Relaxed structures: AlN

The amount of Zn in AlN was varied, by putting it in place of one Al atom in cells of 36, 16 and 8 atoms. In each cell the atoms and the lattice relaxed.

Zn substituting for Al in AlN (P63mc), 5.56% Zn, spin-polarized, relaxed in PBEsol (GPAW):
{"group": "R3m", "cell": {"a": 9.395, "c": 14.998}, "sites": [["Al", "3a", 0, 0, 0.057], ["Al", "3a", 0, 0, 0.3912], ["Al", "9b", 0.2213, 0.4425, 0.2232], ["Al", "9b", 0.222, 0.111, 0.2238], ["Al", "9b", 0.2222, 0.1111, 0.8902], ["Al", "18c", 0.0006, 0.3338, 0.7235], ["N", "3a", 0, 0, 0.2632], ["N", "3a", 0, 0, 0.588], ["N", "3a", 0, 0, 0.9297], ["N", "9b", 0.2169, 0.4338, 0.4308], ["N", "9b", 0.2217, 0.4435, 0.0955], ["N", "9b", 0.2219, 0.1109, 0.0963], ["N", "18c", 0.0004, 0.3335, 0.9295], ["Zn", "3a", 0, 0, 0.7236]]}

Zn substituting for Al in AlN (P63mc), 12.5% Zn, spin-polarized, relaxed in PBEsol (GPAW):
16
Lattice="-3.1343 0.0085 -5.033 3.1343 0.0085 -5.033 3.1343 -5.4298 0.0092" pbc="T T T"
N 3.079 -3.569 -8.182
N 1.567 -0.967 -8.195
Al 1.567 -4.519 -7.565
Al -0.002 -1.792 -7.557
N 0.005 -1.797 -5.652
N 3.129 -1.797 -5.652
N 1.567 -4.517 -5.65
N 4.701 -4.519 -5.534
Al -1.567 -0.897 -5.06
Al 0.011 -3.602 -5.049
Al 3.123 -3.602 -5.049
Al 1.567 -0.906 -5.038
N 3.19 -3.577 -3.149
N 1.567 -0.908 -3.121
Zn 1.567 -4.525 -2.511
Al 0.002 -1.8 -2.524

Zn substituting for Al in AlN (P63mc), 25% Zn, relaxed in PBEsol (GPAW):
8
Lattice="3.12 0 0 -1.56 2.702 0 0 0 10.2537" pbc="T T T"
N 0 1.801 1.82
Zn 1.56 0.901 2.632
N 1.56 0.901 4.61
Al 0 1.801 5.162
N 0 1.801 7.086
Al 1.56 0.901 7.658
N 1.56 0.901 9.573
Al 0 1.801 10.164
